Crystal record: Pd7PbP2 (I4/mmm)

Pd7PbP2 was modelled from Pd7BiAs2 (I4/mmm) by replacing Bi by Pb, then replacing As by P.

We optimised the atoms and lattice with plane-wave r2SCAN in VASP, keeping the symmetry. For comparison we relaxed it with PBEsol (VASP) and the machine-learned potential PET-OMat-S.

Computing times, on virtual CPUs of a shared Intel Xeon server
Method | k-points | One run
r2SCAN (VASP) | 8×8×8 | 4.5 min on 2 CPUs
PBEsol (VASP) | 8×8×8 | 3.7 min on 1 CPU
r2SCAN+SOC (VASP) | 8×8×8 | 4.4 min on 16 CPUs
PET-OMat-S | n/a | under 1 s on 1 CPU
One run is the wall time to compute the 10-atom cell from scratch, at fixed geometry with those k-points, plus any analysis of its bands, orbitals and charges, which differs between methods.

In a related crystal, the density of states at E_F still moved on a denser k-mesh. The formation energy's elemental references include orthorhombic P. Optical values are for the mean permittivity over polarisations, from direct transitions, broadened by 0.1 eV or more, and lack excitons, local fields and phonons. They have a k-mesh of their own (12×12×12), which can leave them a few per cent off. Free electrons have Gaussian fillings of 0.2 eV here, and an assumed damping of 0.1 eV. In tests on known metals, the reflectance of orange or red light was typically 5 points off, but up to 30 in coloured ones such as copper and gold. In tests on known crystals, the index and extinction at 193 nm were typically 0.1 off, and at times 0.6. The density of states is a broadened average over interpolated bands, and can be 20% or more from the value at the Fermi level itself.

The crystal is tetragonal (I4/mmm). Its primitive cell in fractional coordinates:
a, b, c = 4, 4, 10.356 Å; α, β, γ = 78.86°, 78.86°, 90°
P 0.1752 0.1752 0.6495
P 0.8248 0.8248 0.3505
Pd 0 0 0
Pd 0.75 0.25 0.5
Pd 0.25 0.75 0.5
Pd 0.6095 0.1095 0.7811
Pd 0.3905 0.8905 0.2189
Pd 0.1095 0.6095 0.7811
Pd 0.8905 0.3905 0.2189
Pb 0.5 0.5 0

At 0 K, PBEsol finds no imaginary vibration at the zone centre.

Property | r2SCAN | PBEsol | PET-OMat-S
Formation energy (eV/atom) | −0.449 | −0.461 | −0.437
Volume per atom (Å³) | 15.94 | 15.53 | 16.27
Reflectance at 589 nm (%) | 56.9 | 56.4 | n/a
Refractive index at 589 nm | 2.52 | 2.61 | n/a
Extinction coefficient at 193 nm | 1.52 | 1.59 | n/a
Bulk modulus (GPa) | n/a | n/a | 135
Density of states at E_F (states/eV per atom) | 0.41 | 0.41 | n/a
Highest phonon at Γ (cm⁻¹) | n/a | 331 | 302

It has no band gap in r2SCAN.